Relaxed structures: MoFeIr2

A uniaxial stress strained MoFeIr2 along [001]. Positive strain is tensile. The atoms and the rest of the lattice relaxed, so that the only stress is the imposed one.

MoFeIr2 (P4/mmm), relaxed in r2SCAN (our DFT code):
{"group": "P4/mmm", "cell": {"a": 3.78, "c": 3.774}, "sites": [["Fe", "1c", 0.5, 0.5, 0], ["Ir", "2e", 0, 0.5, 0.5], ["Mo", "1a", 0, 0, 0]]}

MoFeIr2 (P4/mmm), relaxed in optB86b-vdW (VASP):
{"group": "P4/mmm", "cell": {"a": 3.789, "c": 3.783}, "sites": [["Fe", "1c", 0.5, 0.5, 0], ["Ir", "2e", 0, 0.5, 0.5], ["Mo", "1a", 0, 0, 0]]}

MoFeIr2 (P4/mmm), relaxed in r2SCAN+SOC (our DFT code):
{"group": "P4/mmm", "cell": {"a": 3.779, "c": 3.777}, "sites": [["Fe", "1c", 0.5, 0.5, 0], ["Ir", "2e", 0, 0.5, 0.5], ["Mo", "1a", 0, 0, 0]]}

MoFeIr2 (P4/mmm), -2.4% uniaxial strain along [001], relaxed in r2SCAN (our DFT code):
{"group": "P4/mmm", "cell": {"a": 3.808, "c": 3.683}, "sites": [["Fe", "1c", 0.5, 0.5, 0], ["Ir", "2e", 0, 0.5, 0.5], ["Mo", "1a", 0, 0, 0]]}

MoFeIr2 (P4/mmm), -2.4% uniaxial strain along [001], relaxed in PBEsol (our DFT code):
{"group": "P4/mmm", "cell": {"a": 3.79, "c": 3.672}, "sites": [["Fe", "1c", 0.5, 0.5, 0], ["Ir", "2e", 0, 0.5, 0.5], ["Mo", "1a", 0, 0, 0]]}

MoFeIr2 (P4/mmm), -2.4% uniaxial strain along [001], relaxed in optB86b-vdW (VASP):
{"group": "P4/mmm", "cell": {"a": 3.817, "c": 3.692}, "sites": [["Fe", "1c", 0.5, 0.5, 0], ["Ir", "2e", 0, 0.5, 0.5], ["Mo", "1a", 0, 0, 0]]}

MoFeIr2 (P4/mmm), -2.4% uniaxial strain along [001], relaxed in r2SCAN+SOC (our DFT code):
{"group": "P4/mmm", "cell": {"a": 3.806, "c": 3.686}, "sites": [["Fe", "1c", 0.5, 0.5, 0], ["Ir", "2e", 0, 0.5, 0.5], ["Mo", "1a", 0, 0, 0]]}

MoFeIr2 (P4/mmm), -2.4% uniaxial strain along [001], relaxed in HSE06 (our DFT code):
{"group": "P4/mmm", "cell": {"a": 3.797, "c": 3.653}, "sites": [["Fe", "1c", 0.5, 0.5, 0], ["Ir", "2e", 0, 0.5, 0.5], ["Mo", "1a", 0, 0, 0]]}

MoFeIr2 (P4/mmm), -1.2% uniaxial strain along [001], relaxed in r2SCAN (our DFT code):
{"group": "P4/mmm", "cell": {"a": 3.794, "c": 3.728}, "sites": [["Fe", "1c", 0.5, 0.5, 0], ["Ir", "2e", 0, 0.5, 0.5], ["Mo", "1a", 0, 0, 0]]}

MoFeIr2 (P4/mmm), -1.2% uniaxial strain along [001], relaxed in PBEsol (our DFT code):
{"group": "P4/mmm", "cell": {"a": 3.776, "c": 3.717}, "sites": [["Fe", "1c", 0.5, 0.5, 0], ["Ir", "2e", 0, 0.5, 0.5], ["Mo", "1a", 0, 0, 0]]}

MoFeIr2 (P4/mmm), -1.2% uniaxial strain along [001], relaxed in optB86b-vdW (VASP):
{"group": "P4/mmm", "cell": {"a": 3.802, "c": 3.738}, "sites": [["Fe", "1c", 0.5, 0.5, 0], ["Ir", "2e", 0, 0.5, 0.5], ["Mo", "1a", 0, 0, 0]]}

MoFeIr2 (P4/mmm), -1.2% uniaxial strain along [001], relaxed in r2SCAN+SOC (our DFT code):
{"group": "P4/mmm", "cell": {"a": 3.792, "c": 3.732}, "sites": [["Fe", "1c", 0.5, 0.5, 0], ["Ir", "2e", 0, 0.5, 0.5], ["Mo", "1a", 0, 0, 0]]}

MoFeIr2 (P4/mmm), -1.2% uniaxial strain along [001], relaxed in HSE06 (our DFT code):
{"group": "P4/mmm", "cell": {"a": 3.783, "c": 3.698}, "sites": [["Fe", "1c", 0.5, 0.5, 0], ["Ir", "2e", 0, 0.5, 0.5], ["Mo", "1a", 0, 0, 0]]}

MoFeIr2 (P4/mmm), +1.2% uniaxial strain along [001], relaxed in r2SCAN (our DFT code):
{"group": "P4/mmm", "cell": {"a": 3.768, "c": 3.819}, "sites": [["Fe", "1c", 0.5, 0.5, 0], ["Ir", "2e", 0, 0.5, 0.5], ["Mo", "1a", 0, 0, 0]]}

MoFeIr2 (P4/mmm), +1.2% uniaxial strain along [001], relaxed in PBEsol (our DFT code):
{"group": "P4/mmm", "cell": {"a": 3.75, "c": 3.807}, "sites": [["Fe", "1c", 0.5, 0.5, 0], ["Ir", "2e", 0, 0.5, 0.5], ["Mo", "1a", 0, 0, 0]]}

MoFeIr2 (P4/mmm), +1.2% uniaxial strain along [001], relaxed in optB86b-vdW (VASP):
{"group": "P4/mmm", "cell": {"a": 3.776, "c": 3.828}, "sites": [["Fe", "1c", 0.5, 0.5, 0], ["Ir", "2e", 0, 0.5, 0.5], ["Mo", "1a", 0, 0, 0]]}

MoFeIr2 (P4/mmm), +1.2% uniaxial strain along [001], relaxed in r2SCAN+SOC (our DFT code):
{"group": "P4/mmm", "cell": {"a": 3.766, "c": 3.822}, "sites": [["Fe", "1c", 0.5, 0.5, 0], ["Ir", "2e", 0, 0.5, 0.5], ["Mo", "1a", 0, 0, 0]]}

MoFeIr2 (P4/mmm), +1.2% uniaxial strain along [001], relaxed in HSE06 (our DFT code):
{"group": "P4/mmm", "cell": {"a": 3.757, "c": 3.787}, "sites": [["Fe", "1c", 0.5, 0.5, 0], ["Ir", "2e", 0, 0.5, 0.5], ["Mo", "1a", 0, 0, 0]]}

MoFeIr2 (P4/mmm), +2.4% uniaxial strain along [001], relaxed in r2SCAN (our DFT code):
{"group": "P4/mmm", "cell": {"a": 3.756, "c": 3.864}, "sites": [["Fe", "1c", 0.5, 0.5, 0], ["Ir", "2e", 0, 0.5, 0.5], ["Mo", "1a", 0, 0, 0]]}

MoFeIr2 (P4/mmm), +2.4% uniaxial strain along [001], relaxed in PBEsol (our DFT code):
{"group": "P4/mmm", "cell": {"a": 3.738, "c": 3.852}, "sites": [["Fe", "1c", 0.5, 0.5, 0], ["Ir", "2e", 0, 0.5, 0.5], ["Mo", "1a", 0, 0, 0]]}

MoFeIr2 (P4/mmm), +2.4% uniaxial strain along [001], relaxed in optB86b-vdW (VASP):
{"group": "P4/mmm", "cell": {"a": 3.764, "c": 3.874}, "sites": [["Fe", "1c", 0.5, 0.5, 0], ["Ir", "2e", 0, 0.5, 0.5], ["Mo", "1a", 0, 0, 0]]}

MoFeIr2 (P4/mmm), +2.4% uniaxial strain along [001], relaxed in r2SCAN+SOC (our DFT code):
{"group": "P4/mmm", "cell": {"a": 3.754, "c": 3.868}, "sites": [["Fe", "1c", 0.5, 0.5, 0], ["Ir", "2e", 0, 0.5, 0.5], ["Mo", "1a", 0, 0, 0]]}

MoFeIr2 (P4/mmm), +2.4% uniaxial strain along [001], relaxed in HSE06 (our DFT code):
{"group": "P4/mmm", "cell": {"a": 3.745, "c": 3.832}, "sites": [["Fe", "1c", 0.5, 0.5, 0], ["Ir", "2e", 0, 0.5, 0.5], ["Mo", "1a", 0, 0, 0]]}

MoFeIr2 (P4/mmm), +2.4% uniaxial strain along [001], other dimensions held, relaxed in r2SCAN (our DFT code):
{"group": "P4/mmm", "cell": {"a": 3.78, "c": 3.864}, "sites": [["Fe", "1c", 0.5, 0.5, 0], ["Ir", "2e", 0, 0.5, 0.5], ["Mo", "1a", 0, 0, 0]]}

MoFeIr2 (P4/mmm), +2.4% uniaxial strain along [001], other dimensions held, relaxed in PBEsol (our DFT code):
{"group": "P4/mmm", "cell": {"a": 3.762, "c": 3.852}, "sites": [["Fe", "1c", 0.5, 0.5, 0], ["Ir", "2e", 0, 0.5, 0.5], ["Mo", "1a", 0, 0, 0]]}

MoFeIr2 (P4/mmm), +2.4% uniaxial strain along [001], other dimensions held, relaxed in optB86b-vdW (VASP):
{"group": "P4/mmm", "cell": {"a": 3.789, "c": 3.874}, "sites": [["Fe", "1c", 0.5, 0.5, 0], ["Ir", "2e", 0, 0.5, 0.5], ["Mo", "1a", 0, 0, 0]]}

MoFeIr2 (P4/mmm), +2.4% uniaxial strain along [001], other dimensions held, relaxed in r2SCAN+SOC (our DFT code):
{"group": "P4/mmm", "cell": {"a": 3.779, "c": 3.868}, "sites": [["Fe", "1c", 0.5, 0.5, 0], ["Ir", "2e", 0, 0.5, 0.5], ["Mo", "1a", 0, 0, 0]]}

MoFeIr2 (P4/mmm), +2.4% uniaxial strain along [001], other dimensions held, relaxed in HSE06 (our DFT code):
{"group": "P4/mmm", "cell": {"a": 3.77, "c": 3.832}, "sites": [["Fe", "1c", 0.5, 0.5, 0], ["Ir", "2e", 0, 0.5, 0.5], ["Mo", "1a", 0, 0, 0]]}
